Relaxed structures: ZrCuGeAs

In ZrCuGeAs, a fraction x of the Ge atoms was replaced by Si. Every composition used one cell of 16 atoms with 4 of these sites, and the atoms and the lattice relaxed.

ZrCuGeAs (P4/nmm), relaxed in r2SCAN (VASP):
{"group": "P4/nmm", "origin": 2, "cell": {"a": 3.71, "c": 9.688}, "sites": [["As", "2c", 0.25, 0.25, 0.1741], ["Cu", "2a", 0.25, 0.75, 0], ["Ge", "2b", 0.25, 0.75, 0.5], ["Zr", "2c", 0.25, 0.25, 0.7258]]}

ZrCuGeAs (P4/nmm), relaxed in PBEsol (GPAW):
{"group": "P4/nmm", "origin": 2, "cell": {"a": 3.699, "c": 9.486}, "sites": [["As", "2c", 0.25, 0.25, 0.1774], ["Cu", "2a", 0.25, 0.75, 0], ["Ge", "2b", 0.25, 0.75, 0.5], ["Zr", "2c", 0.25, 0.25, 0.729]]}

ZrCuGeAs (P4/nmm), relaxed in SOGGA (VASP):
{"group": "P4/nmm", "origin": 2, "cell": {"a": 3.689, "c": 9.419}, "sites": [["As", "2c", 0.25, 0.25, 0.1768], ["Cu", "2a", 0.25, 0.75, 0], ["Ge", "2b", 0.25, 0.75, 0.5], ["Zr", "2c", 0.25, 0.25, 0.7302]]}

Zr4Cu4SiGe3As4 (I-42m), relaxed in PBEsol (GPAW):
{"group": "I-42m", "cell": {"a": 5.208, "c": 18.998}, "sites": [["As", "8i", 0.2491, 0.2491, 0.339], ["Cu", "4d", 0, 0.5, 0.25], ["Cu", "4e", 0, 0, 0.2498], ["Ge", "2b", 0, 0, 0.5], ["Ge", "4c", 0, 0.5, 0], ["Si", "2a", 0, 0, 0], ["Zr", "8i", 0.2479, 0.2479, 0.1137]]}

Zr4Cu4SiGe3As4 (I-42m), relaxed in SOGGA (VASP):
{"group": "I-42m", "cell": {"a": 5.193, "c": 18.864}, "sites": [["As", "8i", 0.2491, 0.2491, 0.3387], ["Cu", "4d", 0, 0.5, 0.25], ["Cu", "4e", 0, 0, 0.2498], ["Ge", "2b", 0, 0, 0.5], ["Ge", "4c", 0, 0.5, 0], ["Si", "2a", 0, 0, 0], ["Zr", "8i", 0.2479, 0.2479, 0.1143]]}

Zr2Cu2SiGeAs2 (P-4m2), relaxed in r2SCAN (VASP):
{"group": "P-4m2", "cell": {"a": 3.678, "c": 9.712}, "sites": [["As", "2g", 0, 0.5, 0.8249], ["Cu", "1a", 0, 0, 0], ["Cu", "1b", 0.5, 0.5, 0], ["Ge", "1c", 0.5, 0.5, 0.5], ["Si", "1d", 0, 0, 0.5], ["Zr", "2g", 0, 0.5, 0.2767]]}

Zr2Cu2SiGeAs2 (P-4m2), relaxed in PBEsol (GPAW):
{"group": "P-4m2", "cell": {"a": 3.667, "c": 9.509}, "sites": [["As", "2g", 0, 0.5, 0.8215], ["Cu", "1a", 0, 0, 0], ["Cu", "1b", 0.5, 0.5, 0], ["Ge", "1c", 0.5, 0.5, 0.5], ["Si", "1d", 0, 0, 0.5], ["Zr", "2g", 0, 0.5, 0.2738]]}

Zr2Cu2SiGeAs2 (P-4m2), relaxed in SOGGA (VASP):
{"group": "P-4m2", "cell": {"a": 3.657, "c": 9.44}, "sites": [["As", "2g", 0, 0.5, 0.822], ["Cu", "1a", 0, 0, 0], ["Cu", "1b", 0.5, 0.5, 0], ["Ge", "1c", 0.5, 0.5, 0.5], ["Si", "1d", 0, 0, 0.5], ["Zr", "2g", 0, 0.5, 0.2727]]}

Zr4Cu4Si3GeAs4 (I-42m), relaxed in PBEsol (GPAW):
{"group": "I-42m", "cell": {"a": 5.166, "c": 19.034}, "sites": [["As", "8i", 0.2491, 0.2491, 0.1605], ["Cu", "4d", 0, 0.5, 0.25], ["Cu", "4e", 0, 0, 0.2502], ["Ge", "2a", 0, 0, 0], ["Si", "2b", 0, 0, 0.5], ["Si", "4c", 0, 0.5, 0], ["Zr", "8i", 0.248, 0.248, 0.3875]]}

Zr4Cu4Si3GeAs4 (I-42m), relaxed in SOGGA (VASP):
{"group": "I-42m", "cell": {"a": 5.153, "c": 18.888}, "sites": [["As", "8i", 0.2492, 0.2492, 0.1607], ["Cu", "4d", 0, 0.5, 0.25], ["Cu", "4e", 0, 0, 0.2502], ["Ge", "2a", 0, 0, 0], ["Si", "2b", 0, 0, 0.5], ["Si", "4c", 0, 0.5, 0], ["Zr", "8i", 0.248, 0.248, 0.3869]]}

ZrCuSiAs (P4/nmm), relaxed in r2SCAN (VASP):
{"group": "P4/nmm", "origin": 2, "cell": {"a": 3.649, "c": 9.728}, "sites": [["As", "2c", 0.25, 0.25, 0.1761], ["Cu", "2a", 0.25, 0.75, 0], ["Si", "2b", 0.25, 0.75, 0.5], ["Zr", "2c", 0.25, 0.25, 0.7209]]}

ZrCuSiAs (P4/nmm), relaxed in SOGGA (VASP):
{"group": "P4/nmm", "origin": 2, "cell": {"a": 3.63, "c": 9.446}, "sites": [["As", "2c", 0.25, 0.25, 0.1792], ["Cu", "2a", 0.25, 0.75, 0], ["Si", "2b", 0.25, 0.75, 0.5], ["Zr", "2c", 0.25, 0.25, 0.725]]}
